Relaxed structures: Hf3SiO8

In Hf3SiO8, a fraction x of the Si atoms was replaced by Sn. Every composition used one cell of 24 atoms with 2 of these sites, and the atoms and the lattice relaxed.

Hf3SnO8 (C2/m), relaxed in PBE (VASP):
{"group": "C2/m", "cell": {"a": 9.709, "b": 6.459, "c": 4.856, "beta": 90.36}, "sites": [["Hf", "2d", 0, 0.5, 0.5], ["Hf", "4e", 0.25, 0.25, 0], ["O", "4i", 0.1525, 0.5, 0.8077], ["O", "4i", 0.1527, 0, 0.8042], ["O", "8j", 0.098, 0.2506, 0.3048], ["Sn", "2c", 0, 0, 0.5]]}
